Monoclinic Li4Cu2Mn2O7 from first principles

The starting structure is that of Li6Ti2O7 (P21/c), with Ti replaced by Mn, and the Li on one of its sites replaced by Cu.

Method
VASP relaxed the atoms and the lattice in PBE+U, with PBE PAW potentials (Li_sv, O, Mn_pv, Cu), a 520 eV cutoff, Gaussian smearing of 0.05 eV, U = 3.9 eV on Mn d and 5×4×3 k-points along the computed cell's own vectors. r2SCAN was run once at that geometry, with no U, from the same starting spins. The spins are collinear and spin–orbit coupling is left out, so no moment has an orbital part. An atom's moment is the part within a sphere round it, so the atoms' moments needn't add up to the cell's. In a test, such moments on V to Ni lay typically 0.2 to 0.4 μB from measured ordered moments. In a test, a search of spin orders like the one below ended with antiparallel spins for three in four known antiferromagnets, and with parallel ones for seven in eight ferromagnets.

Computing times, on virtual CPUs of a shared server
Method | k-points | Work | Runs | Total CPU time
PBE+U (VASP) | 5×4×3 | 1 cell of 30 atoms, relaxed | 8 | 9.2 h
r2SCAN (VASP) | 5×4×3 | 1 cell of 30 atoms, fixed geometry | 1 | 6 h
A total includes any relaxation, mostly from another method's geometry, and further runs for band edges, spin states, other properties or references, whose cells and meshes can differ.

In a metal, r2SCAN tends to overstate moments. The PBE+U formation energy is against the pure elements, each relaxed by the same method but with no U on Mn. It includes the fitted corrections of Wang et al. (2021) that the Materials Project uses: −0.687 eV for each O and −1.668 eV for each Mn. In a test on known compounds, such values lay typically 0.05 eV per atom from measured enthalpies, and over 0.18 in one case of ten. It doesn't show whether the crystal is stable against other compounds.

Structure
The crystal is monoclinic, C2/m (No. 12), with a = 10.056 Å, b = 5.861 Å, c = 5.105 Å, β = 109.3°. These and the sites are of the conventional cell, and the computed one has 30 atoms.

Element | Site | Position | Spin moment in PBE+U (μB) | Spin moment in r2SCAN (μB)
Li | 8j | 0.3623, 0.2707, 0.2211 | 0.00 | 0.00
O | 2c | 0, 0, 1/2 | 0.00 | 0.05
O | 4g | 0, 0.2540, 0 | −0.06 | −0.02
O | 4i | 0.2467, 0, 0.0469 | −0.08 | −0.02
O | 4f | 1/4, 1/4, 1/2 | −0.03 | 0.02
Mn | 4i | 0.1254, 0, 0.2619 | 3.84 | 3.57
Cu | 4i | 0.6309, 0, 0.2311 | −0.01 | 0.07

Results
Property | Method and value
Net spin moment of the 30-atom cell | PBE+U gives 15.00 μB, r2SCAN gives 15.00 μB
Formation energy | PBE+U gives −1.762 eV/atom
Volume | PBE+U gives 9.47 Å³ per atom

In PBE+U the state given has parallel spins, and no gap or one of under 0.1 eV. Its spins started with sizes of 5 μB on Mn and 1 μB on Cu. The crystal was first relaxed from a start with parallel spins, and two other patterns of signs were then tried at that geometry. The first state is the one given. The nearest other had antiparallel spins that cancel, and lay 103 meV per atom of Mn above it. An order that wasn't tried may lie lower. The relaxation kept the symmetry of the atoms and their starting spins. Any distortions of under 0.02 Å were then averaged out. The crystal started in the space group P21/c and ended in C2/m.